Relaxed structures: NiCO3

In NiCO3, every Ni atom was replaced by Mn or Zn. Each began in the structure of NiCO3, and the atoms and the lattice relaxed within its symmetry.

ZnCO3 (R-3c), held on the lattice of NiCO3, relaxed in r2SCAN (VASP):
{"group": "R-3c", "cell": {"a": 4.597, "c": 14.617}, "sites": [["C", "6a", 0, 0, 0.25], ["O", "18e", 0, 0.2794, 0.25], ["Zn", "6b", 0, 0, 0]]}

ZnCO3 (R-3c), held on the lattice of NiCO3, relaxed in PBEsol (VASP):
{"group": "R-3c", "cell": {"a": 4.575, "c": 14.476}, "sites": [["C", "6a", 0, 0, 0.25], ["O", "18e", 0, 0.2811, 0.75], ["Zn", "6b", 0, 0, 0]]}
